Relaxed structures: Mg12PdIn3

One point defect at a time was put into Mg12PdIn3: Mg vacancy (site 2 of 5); Pd-on-In antisite (site 2 of 2); B interstitial. The perfect cell has 32 atoms. Its lattice was held, and the atoms relaxed.

Mg12PdIn3 (P4/mmm), relaxed in PBEsol (VASP):
{"group": "P4/mmm", "cell": {"a": 4.384, "c": 17.475}, "sites": [["In", "1d", 0.5, 0.5, 0.5], ["In", "2h", 0.5, 0.5, 0.241], ["Mg", "1a", 0, 0, 0], ["Mg", "1b", 0, 0, 0.5], ["Mg", "2g", 0, 0, 0.2412], ["Mg", "4i", 0, 0.5, 0.1106], ["Mg", "4i", 0, 0.5, 0.3713], ["Pd", "1c", 0.5, 0.5, 0]]}

A neutral Mg vacancy (site 2 of 5) in Mg12PdIn3 (P4/mmm), 32-atom cell, relaxed in r2SCAN (VASP):
{"group": "I4/mmm", "cell": {"a": 6.218, "c": 34.867}, "sites": [["In", "4c", 0, 0.5, 0], ["In", "8g", 0, 0.5, 0.1285], ["Mg", "2b", 0, 0, 0.5], ["Mg", "4e", 0, 0, 0.1282], ["Mg", "4e", 0, 0, 0.2499], ["Mg", "4e", 0, 0, 0.3718], ["Mg", "16m", 0.2473, 0.2473, 0.0628], ["Mg", "16m", 0.2499, 0.2499, 0.3058], ["Pd", "4d", 0, 0.5, 0.25]]}

A neutral Mg vacancy (site 2 of 5) in Mg12PdIn3 (P4/mmm), 32-atom cell, relaxed in PBEsol (VASP):
{"group": "I4/mmm", "cell": {"a": 6.2, "c": 34.95}, "sites": [["In", "4c", 0, 0.5, 0], ["In", "8g", 0, 0.5, 0.1286], ["Mg", "2b", 0, 0, 0.5], ["Mg", "4e", 0, 0, 0.1284], ["Mg", "4e", 0, 0, 0.2499], ["Mg", "4e", 0, 0, 0.3717], ["Mg", "16m", 0.247, 0.247, 0.0626], ["Mg", "16m", 0.2499, 0.2499, 0.3056], ["Pd", "4d", 0, 0.5, 0.25]]}

A neutral Pd-on-In antisite (site 2 of 2) in Mg12PdIn3 (P4/mmm), 32-atom cell, relaxed in r2SCAN (VASP):
{"group": "I4mm", "cell": {"a": 6.218, "c": 34.867}, "sites": [["In", "2a", 0, 0, 0.2494], ["In", "2a", 0, 0, 0.3796], ["In", "2a", 0, 0, 0.6195], ["In", "2a", 0, 0, 0.7462], ["In", "2a", 0, 0, 0.8791], ["Mg", "4b", 0, 0.5, 0.0024], ["Mg", "4b", 0, 0.5, 0.1201], ["Mg", "4b", 0, 0.5, 0.2474], ["Mg", "4b", 0, 0.5, 0.3801], ["Mg", "8c", 0.2416, 0.2416, 0.1812], ["Mg", "8c", 0.2428, 0.2428, 0.0587], ["Mg", "8c", 0.2494, 0.2494, 0.8137], ["Mg", "8c", 0.25, 0.25, 0.9463], ["Pd", "2a", 0, 0, 0.0023], ["Pd", "2a", 0, 0, 0.1221], ["Pd", "2a", 0, 0, 0.5023]]}

A neutral Pd-on-In antisite (site 2 of 2) in Mg12PdIn3 (P4/mmm), 32-atom cell, relaxed in PBEsol (VASP):
{"group": "I4mm", "cell": {"a": 6.2, "c": 34.95}, "sites": [["In", "2a", 0, 0, 0.2491], ["In", "2a", 0, 0, 0.38], ["In", "2a", 0, 0, 0.6193], ["In", "2a", 0, 0, 0.7458], ["In", "2a", 0, 0, 0.8797], ["Mg", "4b", 0, 0.5, 0.0027], ["Mg", "4b", 0, 0.5, 0.1199], ["Mg", "4b", 0, 0.5, 0.2472], ["Mg", "4b", 0, 0.5, 0.3803], ["Mg", "8c", 0.2415, 0.2415, 0.1807], ["Mg", "8c", 0.2427, 0.2427, 0.0588], ["Mg", "8c", 0.2493, 0.2493, 0.8136], ["Mg", "8c", 0.2499, 0.2499, 0.4467], ["Pd", "2a", 0, 0, 0.0023], ["Pd", "2a", 0, 0, 0.1219], ["Pd", "2a", 0, 0, 0.5025]]}

A neutral B interstitial in Mg12PdIn3 (P4/mmm), 32-atom cell, relaxed in r2SCAN (VASP):
{"group": "Fmm2", "cell": {"a": 8.794, "b": 34.867, "c": 8.794}, "sites": [["B", "4a", 0, 0, 0.621], ["In", "8c", 0, 0.1247, 0.4935], ["In", "8c", 0, 0.1263, 0.9966], ["In", "8c", 0, 0.2495, 0.9969], ["Mg", "8b", 0.25, 0.25, 0.2467], ["Mg", "8c", 0, 0.0548, 0.8077], ["Mg", "8c", 0, 0.0617, 0.2049], ["Mg", "8c", 0, 0.1864, 0.2453], ["Mg", "8c", 0, 0.1872, 0.7473], ["Mg", "8d", 0.2439, 0, 0.746], ["Mg", "16e", 0.195, 0.0541, 0.5046], ["Mg", "16e", 0.2432, 0.1215, 0.7471], ["Mg", "16e", 0.2469, 0.1868, 0.4964], ["Pd", "4a", 0, 0, 0.0321], ["Pd", "4a", 0, 0, 0.3849]]}

A neutral B interstitial in Mg12PdIn3 (P4/mmm), 32-atom cell, relaxed in PBEsol (VASP):
{"group": "Fmm2", "cell": {"a": 8.768, "b": 34.95, "c": 8.768}, "sites": [["B", "4a", 0, 0, 0.6209], ["In", "8c", 0, 0.1249, 0.4919], ["In", "8c", 0, 0.1265, 0.9966], ["In", "8c", 0, 0.2496, 0.9963], ["Mg", "8b", 0.25, 0.25, 0.2461], ["Mg", "8c", 0, 0.0546, 0.8104], ["Mg", "8c", 0, 0.062, 0.2051], ["Mg", "8c", 0, 0.1866, 0.245], ["Mg", "8c", 0, 0.1873, 0.7462], ["Mg", "8d", 0.2433, 0, 0.7467], ["Mg", "16e", 0.1937, 0.054, 0.5053], ["Mg", "16e", 0.2425, 0.1214, 0.7466], ["Mg", "16e", 0.2474, 0.1869, 0.4958], ["Pd", "4a", 0, 0, 0.0351], ["Pd", "4a", 0, 0, 0.3845]]}
